TaVC (P3m1)

The starting structure is that of Ta2C (P-3m1), with 1/2 of the Ta replaced by V in one ordered arrangement.

How was it computed?
The geometry is from PBEsol (VASP, 520 eV cutoff) under symmetry constraints. Values from the machine-learned potential MACE-MPA-0 follow a separate relaxation.

Computing times, on virtual CPUs of a shared server
Method | k-points | One run
PBEsol (VASP) | 13×13×7 | 45 s on 1 CPU
MACE-MPA-0 | n/a | under 1 s on 1 CPU
One run is the wall time to compute the 3-atom cell from scratch, at fixed geometry with those k-points, plus any analysis of its bands, orbitals and charges, which differs between methods.

The density of states is a broadened average over interpolated bands, and can be 20% or more from the value at the Fermi level itself. The formation energy's elemental references include diamond-cubic C.

What does the calculation predict?
Property | Method and value
Formation energy (eV/atom) | PBEsol gives −0.543, MACE-MPA-0 gives −0.564
Volume per atom (Å³) | PBEsol gives 12.19, MACE-MPA-0 gives 12.59
Bulk modulus (GPa) | PBEsol gives 250, MACE-MPA-0 gives 248
Density of states at E_F (states/eV per atom) | PBEsol gives 0.39
Shear modulus (GPa) | PBEsol gives 129, MACE-MPA-0 gives 103
Highest phonon at Γ (cm⁻¹) | PBEsol gives 669, MACE-MPA-0 gives 537

It has no band gap in PBEsol, and the states at the Fermi level are mainly V d and Ta d.

What is known of its stability?
At 0 K, PBEsol finds no imaginary vibration at the zone centre.

Where are the atoms?
data_TaVC
_symmetry_space_group_name_H-M 'P3m1'
_symmetry_Int_Tables_number 156
_cell_length_a 2.997
_cell_length_b 2.997
_cell_length_c 4.7
_cell_angle_alpha 90
_cell_angle_beta 90
_cell_angle_gamma 120
loop_
_atom_site_label
_atom_site_fract_x
_atom_site_fract_y
_atom_site_fract_z
C1 0 0 0.9842
V1 0.6667 0.3333 0.7556
Ta1 0.3333 0.6667 0.2603